Relaxed structures: UCu2Si2

In UCu2Si2, one U atom in 5 was replaced by Sr, La or Gd. All runs used one cell of 25 atoms, in which the atoms and the lattice relaxed.

UCu2Si2 (I4/mmm), spin-polarized, relaxed in PBEsol:
{"group": "I4/mmm", "cell": {"a": 3.898, "c": 9.944}, "sites": [["Cu", "4d", 0, 0.5, 0.25], ["Si", "4e", 0, 0, 0.3829], ["U", "2a", 0, 0, 0]]}

UCu2Si2 (I4/mmm), spin-polarized, relaxed in rVV10:
{"group": "I4/mmm", "cell": {"a": 3.977, "c": 10.118}, "sites": [["Cu", "4d", 0, 0.5, 0.25], ["Si", "4e", 0, 0, 0.3827], ["U", "2a", 0, 0, 0]]}

UCu2Si2 (I4/mmm), spin-polarized, relaxed in r2SCAN:
{"group": "I4/mmm", "cell": {"a": 3.978, "c": 10.02}, "sites": [["Cu", "4d", 0, 0.5, 0.25], ["Si", "4e", 0, 0, 0.3806], ["U", "2a", 0, 0, 0]]}

UCu2Si2 (I4/mmm), spin-polarized, relaxed in HSE06:
{"group": "I4/mmm", "cell": {"a": 4.0, "c": 10.111}, "sites": [["Cu", "4d", 0, 0.5, 0.25], ["Si", "4e", 0, 0, 0.3818], ["U", "2a", 0, 0, 0]]}

Sr substituting for U in UCu2Si2 (I4/mmm), 1 in 5, spin-polarized, relaxed in PBEsol:
{"group": "I4/m", "cell": {"a": 8.846, "c": 9.837}, "sites": [["Cu", "4d", 0, 0.5, 0.25], ["Cu", "16i", 0.1004, 0.2005, 0.2491], ["Si", "4e", 0, 0, 0.382], ["Si", "16i", 0.1007, 0.6964, 0.1189], ["Sr", "2a", 0, 0, 0], ["U", "8h", 0.0998, 0.7021, 0.5]]}

Sr substituting for U in UCu2Si2 (I4/mmm), 1 in 5, spin-polarized, relaxed in rVV10:
{"group": "I4/m", "cell": {"a": 9.037, "c": 9.994}, "sites": [["Cu", "4d", 0, 0.5, 0.25], ["Cu", "16i", 0.0994, 0.2001, 0.2488], ["Si", "4e", 0, 0, 0.3821], ["Si", "16i", 0.102, 0.6966, 0.1186], ["Sr", "2a", 0, 0, 0], ["U", "8h", 0.0993, 0.7013, 0.5]]}

Sr substituting for U in UCu2Si2 (I4/mmm), 1 in 5, spin-polarized, relaxed in HSE06:
{"group": "I4/m", "cell": {"a": 9.02, "c": 9.976}, "sites": [["Cu", "4d", 0, 0.5, 0.25], ["Cu", "16i", 0.0989, 0.1997, 0.2493], ["Si", "4e", 0, 0, 0.3819], ["Si", "16i", 0.1019, 0.6966, 0.1185], ["Sr", "2a", 0, 0, 0], ["U", "8h", 0.0993, 0.7013, 0.5]]}

La substituting for U in UCu2Si2 (I4/mmm), 1 in 5, spin-polarized, relaxed in PBEsol:
{"group": "I4/m", "cell": {"a": 8.839, "c": 9.864}, "sites": [["Cu", "4d", 0, 0.5, 0.25], ["Cu", "16i", 0.1003, 0.2005, 0.2492], ["La", "2a", 0, 0, 0], ["Si", "4e", 0, 0, 0.3816], ["Si", "16i", 0.1009, 0.6962, 0.1187], ["U", "8h", 0.1, 0.7021, 0.5]]}

La substituting for U in UCu2Si2 (I4/mmm), 1 in 5, spin-polarized, relaxed in rVV10:
{"group": "I4/m", "cell": {"a": 9.028, "c": 10.022}, "sites": [["Cu", "4d", 0, 0.5, 0.25], ["Cu", "16i", 0.0995, 0.2001, 0.2489], ["La", "2a", 0, 0, 0], ["Si", "4e", 0, 0, 0.3816], ["Si", "16i", 0.1021, 0.6963, 0.1186], ["U", "8h", 0.0994, 0.7013, 0.5]]}

La substituting for U in UCu2Si2 (I4/mmm), 1 in 5, spin-polarized, relaxed in HSE06:
{"group": "I4/m", "cell": {"a": 9.011, "c": 10.054}, "sites": [["Cu", "4d", 0, 0.5, 0.25], ["Cu", "16i", 0.0986, 0.1994, 0.2488], ["La", "2a", 0, 0, 0], ["Si", "4e", 0, 0, 0.3814], ["Si", "16i", 0.1029, 0.6966, 0.1185], ["U", "8h", 0.0991, 0.7006, 0.5]]}
